Relaxed structures: Ba2SiSe2S2

In Ba2SiSe2S2, every Si atom was replaced by Ge or Sn. Each began in the structure of Ba2SiSe2S2, and the atoms and the lattice relaxed within its symmetry.

Ba2GeSe2S2 (P21/m), relaxed in HSE06 (VASP):
{"group": "P2_1/m", "cell": {"a": 6.881, "b": 7.112, "c": 9.036, "beta": 108.86}, "sites": [["Ba", "2e", 0.2153, 0.25, 0.0455], ["Ba", "2e", 0.3021, 0.25, 0.5808], ["Ge", "2e", 0.2143, 0.75, 0.7888], ["S", "2e", 0.3711, 0.75, 0.0451], ["S", "2e", 0.4207, 0.75, 0.6449], ["Se", "4f", 0.008, 0.5081, 0.2758]]}

Ba2GeSe2S2 (P21/m), relaxed in PBEsol (VASP):
{"group": "P2_1/m", "cell": {"a": 6.657, "b": 6.982, "c": 8.998, "beta": 109.58}, "sites": [["Ba", "2e", 0.2094, 0.25, 0.0423], ["Ba", "2e", 0.3165, 0.25, 0.5889], ["Ge", "2e", 0.2034, 0.75, 0.7827], ["S", "2e", 0.3614, 0.75, 0.0446], ["S", "2e", 0.4223, 0.75, 0.6438], ["Se", "4f", 0.0241, 0.5157, 0.2842]]}

Ba2SnSe2S2 (P21/m), unstable to distortion according to a learned potential, relaxed in PBEsol (VASP):
{"group": "P2_1/m", "cell": {"a": 7.128, "b": 7.144, "c": 8.823, "beta": 108.77}, "sites": [["Ba", "2e", 0.2246, 0.25, 0.0548], ["Ba", "2e", 0.2879, 0.25, 0.5752], ["S", "2e", 0.411, 0.75, 0.0752], ["S", "2e", 0.4271, 0.75, 0.6262], ["Se", "4f", 0.0156, 0.5198, 0.2706], ["Sn", "2e", 0.2235, 0.75, 0.7954]]}

Ba2SnSe2S2 (P21/m), unstable to distortion according to a learned potential, relaxed in r2SCAN (VASP):
{"group": "P2_1/m", "cell": {"a": 7.238, "b": 7.295, "c": 8.954, "beta": 108.71}, "sites": [["Ba", "2e", 0.2217, 0.25, 0.0532], ["Ba", "2e", 0.2885, 0.25, 0.5752], ["S", "2e", 0.4102, 0.75, 0.0718], ["S", "2e", 0.429, 0.75, 0.6307], ["Se", "4f", 0.0083, 0.5142, 0.2688], ["Sn", "2e", 0.2269, 0.75, 0.7963]]}

Ba2GeSe2S2 (P21/m), held on the lattice of Ba2SiSe2S2, relaxed in HSE06 (VASP):
{"group": "P2_1/m", "cell": {"a": 6.713, "b": 7.045, "c": 9.091, "beta": 108.85}, "sites": [["Ba", "2e", 0.2098, 0.25, 0.0415], ["Ba", "2e", 0.3114, 0.25, 0.5854], ["Ge", "2e", 0.2074, 0.75, 0.7847], ["S", "2e", 0.3599, 0.75, 0.0408], ["S", "2e", 0.425, 0.75, 0.6481], ["Se", "4f", 0.017, 0.5113, 0.2808]]}

Ba2GeSe2S2 (P21/m), held on the lattice of Ba2SiSe2S2, relaxed in PBEsol (VASP):
{"group": "P2_1/m", "cell": {"a": 6.527, "b": 6.921, "c": 9.014, "beta": 109.6}, "sites": [["Ba", "2e", 0.2063, 0.25, 0.0393], ["Ba", "2e", 0.3255, 0.25, 0.5935], ["Ge", "2e", 0.197, 0.75, 0.779], ["S", "2e", 0.3535, 0.75, 0.0415], ["S", "2e", 0.4253, 0.75, 0.646], ["Se", "4f", 0.0321, 0.5185, 0.2885]]}

Ba2GeSe2S2 (P21/m), held on the lattice of Ba2SiSe2S2, relaxed in r2SCAN (VASP):
{"group": "P2_1/m", "cell": {"a": 6.662, "b": 7.051, "c": 9.127, "beta": 109.4}, "sites": [["Ba", "2e", 0.2065, 0.25, 0.0396], ["Ba", "2e", 0.3212, 0.25, 0.5907], ["Ge", "2e", 0.2021, 0.75, 0.7818], ["S", "2e", 0.3565, 0.75, 0.0397], ["S", "2e", 0.4242, 0.75, 0.6485], ["Se", "4f", 0.0229, 0.5126, 0.2846]]}
